Pt4CoAl5 (P4/mmm)

Pt4CoAl5 was modelled from Ir4CoAl5 (P4/mmm) by replacing Ir by Pt.

The geometry is from PBEsol (VASP, 500 eV cutoff) under symmetry constraints. Values from the machine-learned potential SevenNet-0 follow a separate relaxation.

Computing times, on virtual CPUs of a shared AMD EPYC server
Method | k-points | One run
PBEsol (VASP) | 12×12×2 | not given
r2SCAN (VASP) | 12×12×2 | not given
mBEEF (VASP) | 12×12×2 | not given
SevenNet-0 | n/a | under 1 s on 1 CPU
PBEsol+DMFT (w2dynamics) | 12×12×2 | 8.4 min on 8 CPUs
One run is the wall time to compute the 10-atom cell from scratch, at fixed geometry with those k-points, plus any analysis of its bands, orbitals and charges, which differs between methods. DMFT's k-points and times are for primitive cells, which can have fewer atoms, and one run covers its bands and all the iterations of its loop.

A machine-learned potential finds that this structure, once disturbed, distorts and gains at least 16 meV per atom. The density of states is a broadened average over interpolated bands, and can be 20% or more from the value at the Fermi level itself. The spins were started parallel, and another order may lie lower.

The crystal is tetragonal (P4/mmm). Its primitive cell in POSCAR format:
Pt4CoAl5
1.0
-2.9448 0 0
0 -2.9448 0
0 0 15.8312
Al Co Pt
5 1 4
Direct
0.5 0.5 0.5
0.5 0.5 0.0856
0.5 0.5 0.9144
0.5 0.5 0.2921
0.5 0.5 0.7079
0 0 0
0 0 0.1884
0 0 0.8116
0 0 0.3966
0 0 0.6034

At 0 K, SevenNet-0 finds it unstable against strain.

Property | Method and value
Formation energy (eV/atom) | PBEsol gives −0.872, SevenNet-0 gives −0.903
Spin moment per atom (μB) | PBEsol gives 0.05
Volume per atom (Å³) | PBEsol gives 13.73, SevenNet-0 gives 14.05
Density of states at E_F (states/eV per atom) | PBEsol gives 0.42

It has no band gap in PBEsol, and the states at the Fermi level are mainly Pt d and Co d. Dynamical mean-field theory (PBEsol+DMFT in w2dynamics; U = 7.3 eV and J = 0.88 eV on Co d) describes the paramagnet at 600 K. Such results depend on U and J. The paramagnet is a Fermi liquid. It has a mass enhancement of 1.3 and no large unscreened d moment.